Relaxed structures: HfO2

In HfO2, every O atom was replaced by S or Se. Each began in the structure of HfO2, and the atoms and the lattice relaxed within its symmetry.

HfO2 (Pca21), relaxed in HSE06 (VASP):
{"group": "Pca2_1", "cell": {"a": 5.213, "b": 5.004, "c": 5.031}, "sites": [["Hf", "4a", 0.033, 0.233, 0.0013], ["O", "4a", 0.1339, 0.4306, 0.3597], ["O", "4a", 0.2325, 0.962, 0.7504]]}

HfO2 (Pca21), relaxed in TPSS (VASP):
{"group": "Pca2_1", "cell": {"a": 5.244, "b": 5.033, "c": 5.056}, "sites": [["Hf", "4a", 0.0331, 0.2321, 0.9988], ["O", "4a", 0.1308, 0.4265, 0.3638], ["O", "4a", 0.2358, 0.9592, 0.7487]]}

HfS2 (Pca21), relaxed in HSE06 (VASP):
{"group": "Pca2_1", "cell": {"a": 6.343, "b": 6.027, "c": 6.116}, "sites": [["Hf", "4a", 0.0562, 0.2221, 0.9929], ["S", "4a", 0.1176, 0.4145, 0.3766], ["S", "4a", 0.2495, 0.9387, 0.2418]]}

HfS2 (Pca21), relaxed in TPSS (VASP):
{"group": "Pca2_1", "cell": {"a": 6.384, "b": 6.031, "c": 6.137}, "sites": [["Hf", "4a", 0.0576, 0.2204, 0.9909], ["S", "4a", 0.115, 0.4126, 0.3809], ["S", "4a", 0.2478, 0.9338, 0.2395]]}

HfSe2 (Pca21), relaxed in HSE06 (VASP):
{"group": "Pca2_1", "cell": {"a": 6.648, "b": 6.338, "c": 6.43}, "sites": [["Hf", "4a", 0.0587, 0.2218, 0.9927], ["Se", "4a", 0.116, 0.4139, 0.3773], ["Se", "4a", 0.2477, 0.9368, 0.2413]]}

HfSe2 (Pca21), relaxed in PBEsol (GPAW):
{"group": "Pca2_1", "cell": {"a": 6.624, "b": 6.293, "c": 6.387}, "sites": [["Hf", "4a", 0.0612, 0.2197, 0.991], ["Se", "4a", 0.1127, 0.4132, 0.3794], ["Se", "4a", 0.2466, 0.9303, 0.2409]]}

HfSe2 (Pca21), relaxed in TPSS (VASP):
{"group": "Pca2_1", "cell": {"a": 6.69, "b": 6.347, "c": 6.453}, "sites": [["Hf", "4a", 0.0607, 0.22, 0.9905], ["Se", "4a", 0.1129, 0.4121, 0.3818], ["Se", "4a", 0.2458, 0.9315, 0.2389]]}
